Orthorhombic Al2In2PAs2Sb from first principles

Al2In2PAs2Sb was modelled from In4PAs2Sb (Pmm2; itself made from In4PAs3 by substitution) by replacing 50% of the In by Al in an ordered pattern.

VASP relaxed the cell in PBE, with PBE PAW potentials (Al, P, As, In_d, Sb), a 450 eV cutoff, Gaussian smearing of 0.02 eV. That geometry also served for the hybrid HSE03 (VASP). A copy was also relaxed with the machine-learned potential MACE-MPA-0.

Computing times, on virtual CPUs of a shared server
Method | k-points | One run
PBE (VASP) | 6×3×4 | 95 s on 1 CPU
revTPSS (VASP) | 6×3×4 | 2 min on 2 CPUs
HSE03 (VASP) | 4×2×3 | 2.9 min on 6 CPUs
MACE-MPA-0 | n/a | under 1 s on 1 CPU
One run is the wall time to compute the 8-atom cell from scratch, at fixed geometry with those k-points, plus any analysis of its bands, orbitals and charges, which differs between methods.

The formation energy's elemental references include orthorhombic P.

Property | Method and value
Band gap (eV) | PBE gives 0.39, HSE03 gives 0.96
Formation energy (eV/atom) | PBE gives −0.283, MACE-MPA-0 gives −0.298
Volume per atom (Å³) | PBE gives 27.10, MACE-MPA-0 gives 26.89
Bulk modulus (GPa) | PBE gives 56, MACE-MPA-0 gives 62

In PBE the gap is nearly direct; the valence edge is mainly Sb p and As p. The tight-binding model GFN1-xTB has no result, as it failed a test of convergence.

At 0 K, PBE finds no imaginary vibration at the zone centre. Its PBE energy of mixing from In4PAs2Sb and Al4PAs2Sb in the Pmm2 structure is +19 meV/atom.

Orthorhombic, Pmm2 (No. 25), with a = 4.250 Å, b = 8.503 Å, c = 6.000 Å
P 1b (0, 1/2, 0.727)
As 2h (1/2, 0.261, 0.272)
In 2g (0, 0.269, 0.004)
Al 1c (1/2, 0, 0.470), 1d (1/2, 1/2, 0.519)
Sb 1a (0, 0, 0.732)